Relaxed structures: Cu3Nb2O8

In Cu3Nb2O8, one Cu atom in 6 (site 1 of 2) was replaced by Ru, Ta or Ir. All runs used one cell of 26 atoms, in which the atoms and the lattice relaxed.

Cu3Nb2O8 (P-1), spin-polarized, not the ground state, relaxed in HISS:
{"group": "P-1", "cell": {"a": 5.171, "b": 5.429, "c": 6.031, "alpha": 73.19, "beta": 82.76, "gamma": 66.36}, "sites": [["Cu", "1a", 0, 0, 0], ["Cu", "2i", 0.4585, 0.0751, 0.2363], ["Nb", "2i", 0.2222, 0.5378, 0.6524], ["O", "2i", 0.1677, 0.3143, 0.4004], ["O", "2i", 0.2405, 0.2008, 0.8959], ["O", "2i", 0.2626, 0.7414, 0.8305], ["O", "2i", 0.3649, 0.7373, 0.3731]]}

Ru substituting for Cu (site 1 of 2) in Cu3Nb2O8 (P-1), 1 in 6, spin-polarized, not the ground state, relaxed in r2SCAN:
{"group": "P-1", "cell": {"a": 5.633, "b": 6.666, "c": 8.12, "alpha": 78.51, "beta": 84.74, "gamma": 75.24}, "sites": [["Cu", "1h", 0.5, 0.5, 0.5], ["Cu", "2i", 0.0616, 0.8161, 0.3974], ["Cu", "2i", 0.4613, 0.6863, 0.0986], ["Nb", "2i", 0.0087, 0.4472, 0.2], ["Nb", "2i", 0.4684, 0.0537, 0.2975], ["O", "2i", 0.0033, 0.7446, 0.1819], ["O", "2i", 0.1263, 0.1328, 0.1695], ["O", "2i", 0.1768, 0.5945, 0.6012], ["O", "2i", 0.234, 0.4971, 0.9653], ["O", "2i", 0.2682, 0.0314, 0.55], ["O", "2i", 0.3367, 0.9094, 0.9054], ["O", "2i", 0.3421, 0.3462, 0.3038], ["O", "2i", 0.4112, 0.7635, 0.3245], ["Ru", "1a", 0, 0, 0]]}

Ru substituting for Cu (site 1 of 2) in Cu3Nb2O8 (P-1), 1 in 6, spin-polarized, not the ground state, relaxed in PBEsol:
{"group": "P-1", "cell": {"a": 5.605, "b": 6.645, "c": 8.047, "alpha": 79.02, "beta": 84.8, "gamma": 75.47}, "sites": [["Cu", "1h", 0.5, 0.5, 0.5], ["Cu", "2i", 0.0585, 0.8093, 0.4], ["Cu", "2i", 0.4694, 0.6932, 0.0966], ["Nb", "2i", 0.0122, 0.4499, 0.1992], ["Nb", "2i", 0.4631, 0.0542, 0.2992], ["O", "2i", 0.0012, 0.2488, 0.8212], ["O", "2i", 0.1266, 0.1354, 0.165], ["O", "2i", 0.1778, 0.5937, 0.6021], ["O", "2i", 0.2347, 0.4985, 0.9676], ["O", "2i", 0.2687, 0.0327, 0.5496], ["O", "2i", 0.3364, 0.9082, 0.9052], ["O", "2i", 0.3398, 0.3482, 0.3067], ["O", "2i", 0.4084, 0.7637, 0.3212], ["Ru", "1a", 0, 0, 0]]}

Ta substituting for Cu (site 1 of 2) in Cu3Nb2O8 (P-1), 1 in 6, spin-polarized, not the ground state, relaxed in r2SCAN:
{"group": "P-1", "cell": {"a": 6.052, "b": 6.637, "c": 8.702, "alpha": 76.39, "beta": 76.63, "gamma": 71.57}, "sites": [["Cu", "1h", 0.5, 0.5, 0.5], ["Cu", "2i", 0.0476, 0.8447, 0.3977], ["Cu", "2i", 0.4464, 0.6239, 0.1176], ["Nb", "2i", 0.0083, 0.4319, 0.1916], ["Nb", "2i", 0.482, 0.02, 0.3151], ["O", "2i", 0.0572, 0.1357, 0.1626], ["O", "2i", 0.1043, 0.7163, 0.1425], ["O", "2i", 0.1824, 0.5584, 0.6128], ["O", "2i", 0.2282, 0.4417, 0.9392], ["O", "2i", 0.2809, 0.0408, 0.5619], ["O", "2i", 0.324, 0.3157, 0.2762], ["O", "2i", 0.3265, 0.9797, 0.887], ["O", "2i", 0.386, 0.7621, 0.3384], ["Ta", "1a", 0, 0, 0]]}

Ta substituting for Cu (site 1 of 2) in Cu3Nb2O8 (P-1), 1 in 6, spin-polarized, not the ground state, relaxed in PBEsol:
{"group": "P-1", "cell": {"a": 6.124, "b": 6.616, "c": 8.839, "alpha": 76.09, "beta": 74.45, "gamma": 70.78}, "sites": [["Cu", "1h", 0.5, 0.5, 0.5], ["Cu", "2i", 0.0402, 0.8831, 0.3806], ["Cu", "2i", 0.4502, 0.6234, 0.1148], ["Nb", "2i", 0.0085, 0.4352, 0.187], ["Nb", "2i", 0.4767, 0.0154, 0.3204], ["O", "2i", 0.0426, 0.1375, 0.1622], ["O", "2i", 0.1156, 0.7136, 0.1358], ["O", "2i", 0.1963, 0.5389, 0.6236], ["O", "2i", 0.2268, 0.4358, 0.9398], ["O", "2i", 0.2855, 0.0341, 0.5644], ["O", "2i", 0.313, 0.3068, 0.2742], ["O", "2i", 0.3221, 0.9942, 0.8796], ["O", "2i", 0.3703, 0.7641, 0.3391], ["Ta", "1a", 0, 0, 0]]}

Ta substituting for Cu (site 1 of 2) in Cu3Nb2O8 (P-1), 1 in 6, spin-polarized, not the ground state, relaxed in HISS:
{"group": "P-1", "cell": {"a": 6.106, "b": 6.585, "c": 8.915, "alpha": 75.86, "beta": 74.43, "gamma": 71.19}, "sites": [["Cu", "1h", 0.5, 0.5, 0.5], ["Cu", "2i", 0.0434, 0.8451, 0.3958], ["Cu", "2i", 0.4531, 0.6224, 0.1104], ["Nb", "2i", 0.0108, 0.4294, 0.1853], ["Nb", "2i", 0.4831, 0.0118, 0.3213], ["O", "2i", 0.0446, 0.141, 0.1552], ["O", "2i", 0.12, 0.7105, 0.1316], ["O", "2i", 0.1935, 0.5476, 0.6289], ["O", "2i", 0.2239, 0.4373, 0.9389], ["O", "2i", 0.2879, 0.0403, 0.5621], ["O", "2i", 0.3127, 0.3008, 0.2731], ["O", "2i", 0.3208, 0.9922, 0.878], ["O", "2i", 0.3841, 0.7599, 0.3426], ["Ta", "1a", 0, 0, 0]]}

Ir substituting for Cu (site 1 of 2) in Cu3Nb2O8 (P-1), 1 in 6, spin-polarized, not the ground state, relaxed in r2SCAN:
{"group": "P-1", "cell": {"a": 5.664, "b": 6.675, "c": 8.2, "alpha": 78.37, "beta": 83.85, "gamma": 74.7}, "sites": [["Cu", "1h", 0.5, 0.5, 0.5], ["Cu", "2i", 0.0656, 0.8232, 0.3955], ["Cu", "2i", 0.417, 0.6434, 0.1138], ["Ir", "1a", 0, 0, 0], ["Nb", "2i", 0.0079, 0.4317, 0.2022], ["Nb", "2i", 0.474, 0.0471, 0.2988], ["O", "2i", 0.053, 0.7307, 0.1701], ["O", "2i", 0.114, 0.1292, 0.1766], ["O", "2i", 0.1726, 0.5912, 0.5986], ["O", "2i", 0.2452, 0.4773, 0.9546], ["O", "2i", 0.2667, 0.0331, 0.5514], ["O", "2i", 0.3375, 0.9279, 0.8961], ["O", "2i", 0.3409, 0.3462, 0.298], ["O", "2i", 0.419, 0.7588, 0.3259]]}

Ir substituting for Cu (site 1 of 2) in Cu3Nb2O8 (P-1), 1 in 6, spin-polarized, not the ground state, relaxed in PBEsol:
{"group": "P-1", "cell": {"a": 5.621, "b": 6.668, "c": 8.104, "alpha": 78.94, "beta": 84.11, "gamma": 75.23}, "sites": [["Cu", "1h", 0.5, 0.5, 0.5], ["Cu", "2i", 0.0633, 0.8196, 0.3999], ["Cu", "2i", 0.417, 0.6422, 0.1104], ["Ir", "1a", 0, 0, 0], ["Nb", "2i", 0.0123, 0.4358, 0.2017], ["Nb", "2i", 0.4686, 0.0472, 0.2996], ["O", "2i", 0.0405, 0.7392, 0.1707], ["O", "2i", 0.1176, 0.1331, 0.1704], ["O", "2i", 0.175, 0.5906, 0.5997], ["O", "2i", 0.2443, 0.4847, 0.9584], ["O", "2i", 0.2675, 0.0317, 0.5496], ["O", "2i", 0.3352, 0.9249, 0.8964], ["O", "2i", 0.3399, 0.3466, 0.3021], ["O", "2i", 0.4183, 0.7588, 0.3207]]}
